Cubic Sr2NiNbO6 from first principles

The starting structure is that of Ba2FeNbO6 (Fm-3m), with Fe replaced by Ni, and Ba replaced by Sr.

VASP relaxed the atoms and the lattice in PBE+U, with PBE PAW potentials (O, Ni_pv, Sr_sv, Nb_pv), a 520 eV cutoff, Gaussian smearing of 0.05 eV, U = 6.2 eV on Ni d and 5×5×5 k-points along the computed cell's own vectors. r2SCAN was run once at that geometry, with no U, from the same starting spins. The spins are collinear and spin–orbit coupling is left out, so no moment has an orbital part. An atom's moment is the part within a sphere round it, so the atoms' moments needn't add up to the cell's. In a test, such moments on V to Ni lay typically 0.2 to 0.4 μB from measured ordered moments. In a test, a search of spin orders like the one below ended with antiparallel spins for three in four known antiferromagnets, and with parallel ones for seven in eight ferromagnets.

Computing times, on virtual CPUs of a shared Intel Xeon server
Method | k-points | Work | Runs | Total CPU time
PBE+U (VASP) | 5×5×5 | 1 cell of 10 atoms, relaxed | 14 | 4.2 h
r2SCAN (VASP) | 5×5×5 | 1 cell of 10 atoms, fixed geometry | 1 | 3.8 min
A total includes any relaxation, mostly from another method's geometry, and further runs for band edges, spin states, other properties or references, whose cells and meshes can differ.

A machine-learned potential finds that the relaxed structure, once disturbed, distorts and gains about 5 meV per atom or more. In a metal, r2SCAN tends to overstate moments. The PBE+U formation energy is against the pure elements, each relaxed by the same method but with no U on Ni. It includes the fitted corrections of Wang et al. (2021) that the Materials Project uses: −0.687 eV for each O and −2.541 eV for each Ni. In a test on known compounds, such values lay typically 0.05 eV per atom from measured enthalpies, and over 0.18 in one case of ten. It doesn't show whether the crystal is stable against other compounds.

The crystal is cubic (Fm-3m). Its 10-atom cell in extended XYZ format, in Å:
10
Lattice="0 3.9891 3.9891 3.9891 0 3.9891 3.9891 3.9891 0" pbc="T T T"
O 3.989 1.993 3.989
O 1.993 3.989 3.989
O 3.989 3.989 5.985
O 3.989 5.985 3.989
O 5.985 3.989 3.989
O 3.989 3.989 1.993
Ni 0 0 0
Sr 5.984 5.984 5.984
Sr 1.995 1.995 1.995
Nb 3.989 3.989 3.989

Spin moments in μB, in the same order of atoms:
PBE+U: −0.08 −0.08 −0.08 −0.08 −0.08 −0.08 1.51 0.00 0.00 0.05
r2SCAN: −0.02 −0.02 −0.02 −0.02 −0.02 −0.02 1.08 0.00 0.00 0.07

Property | Method and value
Net spin moment of the 10-atom cell | PBE+U gives 1.00 μB, r2SCAN gives 1.00 μB
Formation energy | PBE+U gives −2.708 eV/atom
Volume | PBE+U gives 12.70 Å³ per atom

In PBE+U the state given has parallel spins, and no gap or one of under 0.1 eV. Its spins started with sizes of 1 μB on Ni and 0.6 μB on Nb. The crystal was first relaxed from a start with parallel spins, and two other patterns of signs were then tried at that geometry. The first state is the one given. The nearest other had antiparallel spins that cancel, and lay 3 meV per atom of Ni above it. So small a difference leaves the true order open. The relaxation kept the symmetry of the atoms and their starting spins. Any distortions of under 0.02 Å were then averaged out.